Orthorhombic Ti2NbTaSi4 from first principles

This crystal was derived from Ti2NbVSi4 (Pmm2; itself made from TiSi by substitution) by replacing V by Ta.

PBE: plane-wave DFT (VASP), gave the structure
PET-OMat-S: machine-learned potential, relaxed for itself

Computing times, on virtual CPUs of a shared server
Method | k-points | One run
PBE (VASP) | 11×5×8 | 4.9 min on 1 CPU
TPSS (VASP) | 11×5×8 | 5.5 min on 4 CPUs
PET-OMat-S | n/a | under 1 s on 1 CPU
One run is the wall time to compute the 8-atom cell from scratch, at fixed geometry with those k-points, plus any analysis of its bands, orbitals and charges, which differs between methods.

The density of states is a broadened average over interpolated bands, and can be 20% or more from the value at the Fermi level itself.

The crystal is orthorhombic (Pmmm). Its primitive cell in extended XYZ format, in Å:
8
Lattice="3.5783 0 0 0 7.5349 0 0 0 4.5533" pbc="T T T"
Si 0 5.698 2.508
Si 0 1.837 2.508
Si 1.789 1.835 0.231
Si 1.789 5.7 0.231
Ti 1.789 0 2.508
Ti 0 0 0.231
Ta 1.789 3.767 2.508
Nb 0 3.767 0.231

At 0 K, PET-OMat-S finds it unstable, with imaginary vibration at the zone centre (down to 31i cm⁻¹).

Formation energy (eV/atom): PBE gives −0.401, PET-OMat-S gives −0.391
Volume per atom (Å³): PBE gives 15.35, PET-OMat-S gives 15.45
Bulk modulus (GPa): PET-OMat-S gives 145
Density of states at E_F (states/eV per atom): PBE gives 0.54

It has no band gap in PBE.